Trigonal Sc4LiCu2Zn from first principles

Sc4LiCu2Zn was derived from Sc4AgCu2Zn (R-3m) by replacing Ag by Li.

The geometry is from r2SCAN (our DFT code, 500 eV cutoff) under symmetry constraints. Single-point runs followed with all-electron WC (FLEUR). Values from PBEsol (our DFT code) and the machine-learned potential PET-MAD-S 1.6 follow a separate relaxation.

Computing times, on virtual CPUs of a shared AMD EPYC server
Method | k-points | One run
r2SCAN (our DFT code) | 9×9×9 | 64 s on 1 CPU
PBEsol (our DFT code) | 9×9×9 | 41 s on 1 CPU
WC (FLEUR) | 9×9×9 | not given
rMS-RPBEl (VASP) | 9×9×9 | not given
r2SCAN+SOC (our DFT code) | 9×9×9 | 1.8 min on 2 CPUs
PET-MAD-S 1.6 | n/a | under 1 s on 1 CPU
One run is the wall time to compute the 8-atom cell from scratch, at fixed geometry with those k-points, plus any analysis of its bands, orbitals and charges, which differs between methods.

The density of states is a broadened average over interpolated bands, and can be 20% or more from the value at the Fermi level itself.

Property | r2SCAN | PBEsol | PET-MAD-S 1.6 | WC
Formation energy (eV/atom) | −0.201 | −0.178 | −0.237 | n/a
Volume per atom (Å³) | 18.02 | 17.52 | 17.74 | n/a
Bulk modulus (GPa) | 74 | 76 | 79 | n/a
Density of states at E_F (states/eV per atom) | 0.80 | 0.99 | n/a | 1.02
Shear modulus (GPa) | 36 | 36 | 41 | n/a
Debye temperature from elasticity (K) | 365 | 362 | 388 | n/a
Highest phonon at Γ (cm⁻¹) | n/a | 375 | 399 | n/a

It has no band gap in r2SCAN, and the states at the Fermi level are mainly Sc d.

At 0 K, PBEsol finds no imaginary vibration at the zone centre.

Trigonal, R-3m (No. 166, hexagonal axes), with a = 4.661 Å, c = 22.990 Å
Sc 6c (0, 0, 0.1271), 6c (0, 0, 0.3773)
Cu 6c (0, 0, 0.2526)
Zn 3b (0, 0, 1/2)
Li 3a (0, 0, 0)